Relaxed structures: Mg2FeTaO6

In Mg2FeTaO6, one Fe atom in 4 was replaced by Mn or Ru. All runs used one cell of 40 atoms, in which the atoms and the lattice relaxed.

Mg2FeTaO6 (R3), spin-polarized, not the ground state, relaxed in HSE06:
{"group": "R3", "cell": {"a": 5.134, "c": 13.864}, "sites": [["Fe", "3a", 0, 0, 0.2866], ["Mg", "3a", 0, 0, 0.0002], ["Mg", "3a", 0, 0, 0.5013], ["O", "9b", 0.0141, 0.3715, 0.0604], ["O", "9b", 0.0186, 0.7098, 0.8917], ["Ta", "3a", 0, 0, 0.7915]]}

Mn substituting for Fe in Mg2FeTaO6 (R3), 1 in 4, spin-polarized, not the ground state, relaxed in r2SCAN:
40
Lattice="-5.2068 2.9768 -4.6716 5.115 2.9431 -4.5912 -0.0167 -5.8931 -4.6141" pbc="T T T"
Mg -0.101 2.949 -11.558
O -1.913 0.217 -10.785
O 0.614 -1.512 -10.749
O 0.941 1.365 -10.741
Mn -0.073 0.014 -9.834
Mg 2.516 1.465 -9.222
O -3.32 -2.989 -8.453
O -0.93 -1.259 -8.479
O -0.734 1.416 -8.488
O 1.809 -3.013 -8.426
O 4.238 -1.312 -8.381
O -3.624 -0.077 -8.407
O 1.632 3.133 -8.407
O -1.058 4.349 -8.424
O 1.574 -0.073 -8.318
Ta -2.63 -1.451 -7.545
Ta 2.545 -1.508 -7.492
Ta -0.076 2.977 -7.544
Mg -0.022 0.01 -6.921
O -1.766 -2.746 -6.161
O -4.374 1.677 -6.167
O -1.603 2.873 -6.173
O 0.672 -4.532 -6.114
O 0.96 -1.537 -6.105
O -1.917 -0.097 -6.149
O 3.25 -0.106 -6.08
O 0.784 1.7 -6.138
O 3.555 2.878 -6.108
Fe -0.048 -2.941 -5.287
Fe -2.652 1.489 -5.321
Fe 2.518 1.475 -5.285
Mg -5.191 2.978 -4.679
Mg 2.546 -1.484 -4.623
Mg -0.035 2.957 -4.649
O -0.726 -1.54 -3.79
O 1.678 0.161 -3.775
O -1.01 1.382 -3.801
Ta -0.029 0.008 -2.908
Mg -2.601 1.485 -2.335
Mg 2.55 1.46 -2.3

Mn substituting for Fe in Mg2FeTaO6 (R3), 1 in 4, spin-polarized, not the ground state, relaxed in PBEsol:
40
Lattice="-5.2025 2.9769 -4.6602 5.113 2.9415 -4.5835 -0.0141 -5.8991 -4.6095" pbc="T T T"
Mg -0.098 2.944 -11.538
O -1.877 0.217 -10.761
O 0.608 -1.514 -10.734
O 0.934 1.341 -10.721
Mn -0.07 0.009 -9.813
Mg -5.201 -2.92 -9.267
Mg 2.519 1.463 -9.198
O -0.932 -1.251 -8.48
O -0.724 1.414 -8.477
O -3.312 -2.996 -8.438
O 1.814 -3.02 -8.408
O 4.234 -1.311 -8.372
O -3.622 -0.083 -8.389
O 1.634 3.131 -8.393
O -1.059 4.345 -8.41
O 1.559 -0.089 -8.325
Ta -2.624 -1.458 -7.531
Ta 2.545 -1.511 -7.481
Ta -0.073 2.976 -7.528
Mg -2.648 4.437 -6.954
Mg -0.023 0.008 -6.901
O -1.756 -2.746 -6.155
O -4.368 1.678 -6.154
O -1.6 2.862 -6.159
O 0.674 -4.536 -6.102
O 0.969 -1.55 -6.095
O -1.922 -0.104 -6.136
O 3.238 -0.104 -6.078
O 0.793 1.701 -6.126
O 3.555 2.871 -6.094
Fe -0.046 -2.949 -5.288
Fe -2.652 1.487 -5.318
Fe 2.52 1.474 -5.284
Mg 2.547 -1.487 -4.603
Mg -0.034 2.956 -4.632
O -0.721 -1.543 -3.784
O 1.679 0.162 -3.769
O -1.008 1.381 -3.791
Ta -0.027 0.006 -2.901
Mg -2.6 1.485 -2.331

Ru substituting for Fe in Mg2FeTaO6 (R3), 1 in 4, spin-polarized, not the ground state, relaxed in r2SCAN:
{"group": "R3", "cell": {"a": 10.284, "c": 13.908}, "sites": [["Fe", "9b", 0.0004, 0.5001, 0.7146], ["Mg", "3a", 0, 0, 0.0005], ["Mg", "3a", 0, 0, 0.4949], ["Mg", "9b", 0.0004, 0.5005, 0.0004], ["Mg", "9b", 0.1657, 0.8312, 0.8332], ["O", "9b", 0.0073, 0.8221, 0.9397], ["O", "9b", 0.0075, 0.3231, 0.9399], ["O", "9b", 0.0084, 0.154, 0.1083], ["O", "9b", 0.0096, 0.6544, 0.1087], ["O", "9b", 0.012, 0.1877, 0.4413], ["O", "9b", 0.0121, 0.8513, 0.6064], ["O", "9b", 0.1728, 0.4867, 0.4433], ["O", "9b", 0.1737, 0.1554, 0.2727], ["Ru", "3a", 0, 0, 0.7023], ["Ta", "3a", 0, 0, 0.2091], ["Ta", "9b", 0.1666, 0.3372, 0.5412]]}

Ru substituting for Fe in Mg2FeTaO6 (R3), 1 in 4, spin-polarized, not the ground state, relaxed in PBEsol:
{"group": "R3", "cell": {"a": 10.285, "c": 13.873}, "sites": [["Fe", "9b", 0.0014, 0.5, 0.7145], ["Mg", "3a", 0, 0, 0.4938], ["Mg", "3a", 0, 0, 0.9995], ["Mg", "9b", 0.0023, 0.5014, 0.9996], ["Mg", "9b", 0.1657, 0.8314, 0.8334], ["O", "9b", 0.0071, 0.3229, 0.9392], ["O", "9b", 0.0077, 0.8218, 0.9398], ["O", "9b", 0.0082, 0.1539, 0.108], ["O", "9b", 0.0111, 0.6547, 0.1096], ["O", "9b", 0.0123, 0.189, 0.4415], ["O", "9b", 0.0135, 0.8532, 0.6087], ["O", "9b", 0.1738, 0.1548, 0.2727], ["O", "9b", 0.1765, 0.4902, 0.443], ["Ru", "3a", 0, 0, 0.7013], ["Ta", "3a", 0, 0, 0.2085], ["Ta", "9b", 0.1672, 0.3369, 0.5408]]}
